Relaxed structures: SrCaFeSnO6

In SrCaFeSnO6, every Sn atom was replaced by Ge or Pb. Each began in the structure of SrCaFeSnO6, and the atoms and the lattice relaxed within its symmetry.

SrCaFeSnO6 (F-43m), spin-polarized, unstable to distortion according to a learned potential, relaxed in r2SCAN (VASP):
{"group": "F-43m", "cell": {"a": 7.863}, "sites": [["Ca", "4b", 0, 0, 0.5], ["Fe", "4c", 0.25, 0.25, 0.25], ["O", "24g", 0.0074, 0.25, 0.25], ["Sn", "4d", 0.25, 0.25, 0.75], ["Sr", "4a", 0, 0, 0]]}

SrCaFeSnO6 (F-43m), spin-polarized, unstable to distortion according to a learned potential, relaxed in PBEsol (VASP):
{"group": "F-43m", "cell": {"a": 7.814}, "sites": [["Ca", "4b", 0, 0, 0.5], ["Fe", "4c", 0.25, 0.25, 0.25], ["O", "24g", 0.0094, 0.25, 0.25], ["Sn", "4d", 0.25, 0.25, 0.75], ["Sr", "4a", 0, 0, 0]]}

SrCaFeSnO6 (F-43m), spin-polarized, unstable to distortion according to a learned potential, relaxed in BEEF-vdW (VASP):
{"group": "F-43m", "cell": {"a": 7.976}, "sites": [["Ca", "4b", 0, 0, 0.5], ["Fe", "4c", 0.25, 0.25, 0.25], ["O", "24g", 0.0075, 0.25, 0.25], ["Sn", "4d", 0.25, 0.25, 0.75], ["Sr", "4a", 0, 0, 0]]}

SrCaFeGeO6 (F-43m), spin-polarized, unstable to distortion according to a learned potential, relaxed in PBEsol (VASP):
{"group": "F-43m", "cell": {"a": 7.566}, "sites": [["Ca", "4b", 0, 0, 0.5], ["Fe", "4c", 0.25, 0.25, 0.25], ["Ge", "4d", 0.25, 0.25, 0.75], ["O", "24g", 0.0006, 0.25, 0.75], ["Sr", "4a", 0, 0, 0]]}

SrCaFeGeO6 (F-43m), spin-polarized, unstable to distortion according to a learned potential, relaxed in BEEF-vdW (VASP):
{"group": "F-43m", "cell": {"a": 7.711}, "sites": [["Ca", "4b", 0, 0, 0.5], ["Fe", "4c", 0.25, 0.25, 0.25], ["Ge", "4d", 0.25, 0.25, 0.75], ["O", "24g", 0.002, 0.25, 0.75], ["Sr", "4a", 0, 0, 0]]}

SrCaFePbO6 (F-43m), spin-polarized, unstable to distortion according to a learned potential, relaxed in r2SCAN (VASP):
{"group": "F-43m", "cell": {"a": 8.018}, "sites": [["Ca", "4b", 0, 0, 0.5], ["Fe", "4c", 0.25, 0.25, 0.25], ["O", "24g", 0.0133, 0.25, 0.25], ["Pb", "4d", 0.25, 0.25, 0.75], ["Sr", "4a", 0, 0, 0]]}

SrCaFePbO6 (F-43m), spin-polarized, unstable to distortion according to a learned potential, relaxed in PBEsol (VASP):
{"group": "F-43m", "cell": {"a": 7.991}, "sites": [["Ca", "4b", 0, 0, 0.5], ["Fe", "4c", 0.25, 0.25, 0.25], ["O", "24g", 0.0164, 0.25, 0.25], ["Pb", "4d", 0.25, 0.25, 0.75], ["Sr", "4a", 0, 0, 0]]}

SrCaFePbO6 (F-43m), spin-polarized, unstable to distortion according to a learned potential, relaxed in BEEF-vdW (VASP):
{"group": "F-43m", "cell": {"a": 8.148}, "sites": [["Ca", "4b", 0, 0, 0.5], ["Fe", "4c", 0.25, 0.25, 0.25], ["O", "24g", 0.016, 0.25, 0.25], ["Pb", "4d", 0.25, 0.25, 0.75], ["Sr", "4a", 0, 0, 0]]}

SrCaFeGeO6 (F-43m), held on the lattice of SrCaFeSnO6, spin-polarized, relaxed in r2SCAN (VASP):
{"group": "F-43m", "cell": {"a": 7.863}, "sites": [["Ca", "4b", 0, 0, 0.5], ["Fe", "4c", 0.25, 0.25, 0.25], ["Ge", "4d", 0.25, 0.25, 0.75], ["O", "24g", 0.0033, 0.25, 0.75], ["Sr", "4a", 0, 0, 0]]}

SrCaFeGeO6 (F-43m), held on the lattice of SrCaFeSnO6, spin-polarized, relaxed in PBEsol (VASP):
{"group": "F-43m", "cell": {"a": 7.814}, "sites": [["Ca", "4b", 0, 0, 0.5], ["Fe", "4c", 0.25, 0.25, 0.25], ["Ge", "4d", 0.25, 0.25, 0.75], ["O", "24g", 0.0016, 0.25, 0.75], ["Sr", "4a", 0, 0, 0]]}

SrCaFeGeO6 (F-43m), held on the lattice of SrCaFeSnO6, spin-polarized, relaxed in BEEF-vdW (VASP):
{"group": "F-43m", "cell": {"a": 7.976}, "sites": [["Ca", "4b", 0, 0, 0.5], ["Fe", "4c", 0.25, 0.25, 0.25], ["Ge", "4d", 0.25, 0.25, 0.75], ["O", "24g", 0.0027, 0.25, 0.75], ["Sr", "4a", 0, 0, 0]]}
